Computed properties of BaSrSc2S6 (Cm)

BaSrSc2S6 was derived from BaScTe3 (C2/m) by replacing 50% of the Ba by Sr in an ordered pattern, then replacing Te by S.

Method
Structure relaxed by r2SCAN in our DFT code. Also run on that structure: the hybrid HSE06 (our DFT code). Relaxed separately: PBEsol (our DFT code).

Computing times, on virtual CPUs of a shared Intel Xeon server
Method | k-points | One run
r2SCAN (our DFT code) | 5×5×3 | 2.1 min on 1 CPU
PBEsol (our DFT code) | 5×5×3 | 73 s on 1 CPU
GLLB-SC (GPAW) | 5×5×3 | not given
mTASK (VASP) | 5×5×3 | not given
HSE06 (our DFT code) | 3×3×2 | 1.7 min on 1 CPU
Hartree-Fock (our DFT code) | 3×3×2 | 4.8 min on 1 CPU
One run is the wall time to compute the 10-atom cell from scratch, at fixed geometry with those k-points, plus any analysis of its bands, orbitals and charges, which differs between methods.

The formation energy's elemental references include the S8 molecule.

Structure
data_BaSrSc2S6
_symmetry_space_group_name_H-M 'Cm'
_symmetry_Int_Tables_number 8
_cell_length_a 13.833
_cell_length_b 5.181
_cell_length_c 7.557
_cell_angle_alpha 90
_cell_angle_beta 105.98
_cell_angle_gamma 90
loop_
_atom_site_label
_atom_site_fract_x
_atom_site_fract_y
_atom_site_fract_z
Sc1 0.344 0 0.1045
Sc2 0.6548 0 0.8913
S1 0.1582 0 0.9444
S2 0.8394 0 0.055
S3 0.3422 0 0.4208
S4 0.6483 0 0.5688
S5 0.4645 0 0.8709
S6 0.5406 0 0.1551
Sr1 0.1253 0 0.3387
Ba1 0.8828 0 0.6504

Stability
At 0 K, r2SCAN finds no imaginary vibration at the zone centre.

Properties
Property | r2SCAN | HSE06 | PBEsol
Band gap (eV) | 2.25 | 3.00 | 1.69
Formation energy (eV/atom) | −2.033 | n/a | −1.807
Volume per atom (Å³) | 26.03 | n/a | 24.57
Mean static permittivity | 13.2 | n/a | 15.7
Bulk modulus (GPa) | n/a | n/a | 37
Harmonic-mean hole mass (m_e) | 1.16 | n/a | 0.91

In r2SCAN the gap is indirect; the valence edge is mainly S p; the conduction edge is mainly Sc d. Hartree-Fock typically makes a semiconductor's gap 5.9 eV too wide. Hartree-Fock in our DFT code disagrees on the band gap, giving 9.78 eV.